Relaxed structures: Ta2W2Ru

In Ta2W2Ru, a fraction x of the Ru atoms was replaced by Ti. Every composition used one cell of 10 atoms with 2 of these sites, and the atoms and the lattice relaxed.

Ta2W2Ru (P-1), relaxed in PBEsol (our DFT code):
{"group": "P-1", "cell": {"a": 2.788, "b": 4.408, "c": 6.906, "alpha": 71.42, "beta": 82.25, "gamma": 89.97}, "sites": [["Ru", "1d", 0.5, 0, 0], ["Ta", "2i", 0.1006, 0.4007, 0.1982], ["W", "2i", 0.3084, 0.2021, 0.5959]]}

Ta2W2Ru (P-1), relaxed in r2SCAN (our DFT code):
{"group": "P-1", "cell": {"a": 2.806, "b": 4.424, "c": 6.943, "alpha": 71.45, "beta": 82.18, "gamma": 89.96}, "sites": [["Ru", "1d", 0.5, 0, 0], ["Ta", "2i", 0.1023, 0.4007, 0.1983], ["W", "2i", 0.3091, 0.2023, 0.5957]]}

Ta2W2Ru (P-1), relaxed in MS-PBEl (VASP):
{"group": "P-1", "cell": {"a": 2.793, "b": 4.42, "c": 6.918, "alpha": 71.4, "beta": 82.24, "gamma": 89.95}, "sites": [["Ru", "1d", 0.5, 0, 0], ["Ta", "2i", 0.1006, 0.4007, 0.1983], ["W", "2i", 0.308, 0.202, 0.596]]}

Ta2W2Ru (P-1), relaxed in HSE06 (our DFT code):
{"group": "P-1", "cell": {"a": 2.808, "b": 4.406, "c": 6.932, "alpha": 108.47, "beta": 97.88, "gamma": 90.02}, "sites": [["Ru", "1d", 0.5, 0, 0], ["Ta", "2i", 0.1044, 0.4011, 0.8022], ["W", "2i", 0.3097, 0.2021, 0.4044]]}

Ta4W4TiRu (P-1), relaxed in r2SCAN (our DFT code):
{"group": "P-1", "cell": {"a": 5.3, "b": 5.306, "c": 7.016, "alpha": 78.14, "beta": 69.84, "gamma": 62.58}, "sites": [["Ru", "1d", 0.5, 0, 0], ["Ta", "2i", 0.0065, 0.9029, 0.2021], ["Ta", "2i", 0.4978, 0.3922, 0.1996], ["Ti", "1c", 0, 0.5, 0], ["W", "2i", 0.01, 0.6937, 0.5958], ["W", "2i", 0.4982, 0.8018, 0.4029]]}

Ta4W4TiRu (P-1), relaxed in MS-PBEl (VASP):
{"group": "P-1", "cell": {"a": 5.288, "b": 5.289, "c": 6.982, "alpha": 69.88, "beta": 78.08, "gamma": 62.58}, "sites": [["Ru", "1d", 0.5, 0, 0], ["Ta", "2i", 0.1066, 0.0025, 0.8002], ["Ta", "2i", 0.4032, 0.5054, 0.2024], ["Ti", "1c", 0, 0.5, 0], ["W", "2i", 0.1949, 0.5084, 0.5961], ["W", "2i", 0.3012, 0.9988, 0.4028]]}

Ta4W4TiRu (P-1), relaxed in HSE06 (our DFT code):
{"group": "P-1", "cell": {"a": 5.293, "b": 5.304, "c": 7.019, "alpha": 78.15, "beta": 69.83, "gamma": 62.37}, "sites": [["Ru", "1d", 0.5, 0, 0], ["Ta", "2i", 0.0079, 0.9031, 0.2018], ["Ta", "2i", 0.4977, 0.3906, 0.1991], ["Ti", "1c", 0, 0.5, 0], ["W", "2i", 0.0122, 0.6925, 0.5954], ["W", "2i", 0.4977, 0.8022, 0.4031]]}

Ta2W2Ti (P-1), relaxed in PBEsol (our DFT code):
{"group": "P-1", "cell": {"a": 2.782, "b": 4.516, "c": 6.982, "alpha": 108.82, "beta": 97.11, "gamma": 90.02}, "sites": [["Ta", "2i", 0.0857, 0.3983, 0.7965], ["Ti", "1d", 0.5, 0, 0], ["W", "2i", 0.3059, 0.201, 0.4022]]}
